Hexagonal Sn3Sb4 from first principles

This crystal was modelled from Si3N4 (P63) by replacing Si by Sn, then replacing N by Sb.

How was it computed?
Structure relaxed by PBE in our DFT code. Relaxed separately: the machine-learned potential PET-MAD-S 1.6.

Computing times, on virtual CPUs of a shared Intel Xeon (Granite Rapids) server
Method | k-points | One run
PBE (our DFT code) | 4×4×8 | 2.2 min on 2 CPUs
LAK (VASP) | 4×4×8 | not given
HSE06 (our DFT code) | 2×2×4 | 3.2 min on 6 CPUs
PET-MAD-S 1.6 | n/a | under 1 s on 1 CPU
One run is the wall time to compute the 14-atom cell from scratch, at fixed geometry with those k-points, plus any analysis of its bands, orbitals and charges, which differs between methods.

An atom moved by 1.0 Å as the cell relaxed, so its bonds may not be those that it was built with. A machine-learned potential finds that this structure, once disturbed, distorts and gains at least 114 meV per atom.

Where are the atoms?
Hexagonal, P63/m (No. 176), with a = 11.811 Å, c = 4.639 Å
Sb 6h (0.0562, 0.4257, 1/4), 2d (2/3, 1/3, 1/4)
Sn 6h (0.3839, 0.2001, 1/4)

Sn has 4 Sb at 2.89 to 2.95 Å.

What does the calculation predict?
Property | PBE | PET-MAD-S 1.6
Formation energy (eV/atom) | 0.182 | 0.232
Volume per atom (Å³) | 40.03 | 39.38
Bulk modulus (GPa) | n/a | 14
Highest TO phonon at Γ (cm⁻¹) | 165 | 179

It has no band gap in PBE.

What is known of its stability?
At 0 K, PBE finds it unstable, with imaginary vibration at the zone centre (down to 44i cm⁻¹). In PBE it is unstable against its elements.